Computed properties of HfAg4Zn5 (P4/mmm)

The starting structure is a calculated one from the Alexandria database (agm003643315).

Method
We optimised the atoms and lattice with plane-wave r2SCAN, keeping the symmetry. For comparison we relaxed it with PBEsol and the machine-learned potential PET-MAD-S 1.6.

Computing times, on virtual CPUs of a shared Intel Xeon server
Method | k-points | One run
r2SCAN | 11×11×2 | 92 s on 2 CPUs
PBEsol | 11×11×2 | 2.4 min on 1 CPU
r2SCAN+D3(BJ)-ATM | 11×11×2 | 2 min on 1 CPU
HSE06 | 10×10×2 | 3.9 min on 8 CPUs
PET-MAD-S 1.6 | n/a | under 1 s on 1 CPU
One run is the wall time to compute the 10-atom cell from scratch, at fixed geometry with those k-points, plus any analysis of its bands, orbitals and charges, which differs between methods.

The density of states is a broadened average over interpolated bands, and can be 20% or more from the value at the Fermi level itself.

Properties
Property | Method and value
Formation energy (eV/atom) | r2SCAN gives −0.068, PBEsol gives −0.096, PET-MAD-S 1.6 gives −0.086
Volume per atom (Å³) | r2SCAN gives 15.94, PBEsol gives 15.59, PET-MAD-S 1.6 gives 15.96
Bulk modulus (GPa) | PBEsol gives 117, PET-MAD-S 1.6 gives 94
Density of states at E_F (states/eV per atom) | r2SCAN gives 0.34, PBEsol gives 0.36
Shear modulus (GPa) | PBEsol gives 39, PET-MAD-S 1.6 gives 28
Debye temperature from elasticity (K) | PBEsol gives 263, PET-MAD-S 1.6 gives 224

It has no band gap in r2SCAN. It has none in HSE06 either.

Stability
At 0 K, PBEsol finds no imaginary vibration at the zone centre, though PET-MAD-S 1.6 finds a vibration that is very soft or unstable.

Structure
The crystal is tetragonal (P4/mmm). Its primitive cell in extended XYZ format, in Å:
10
Lattice="3.0951 0 0 0 3.0951 0 0 0 16.6397" pbc="T T T"
Zn 1.548 1.548 8.32
Zn 1.548 1.548 1.871
Zn 1.548 1.548 14.768
Zn 1.548 1.548 5.1
Zn 1.548 1.548 11.54
Ag 0 0 3.485
Ag 0 0 13.155
Ag 0 0 6.71
Ag 0 0 9.93
Hf 0 0 0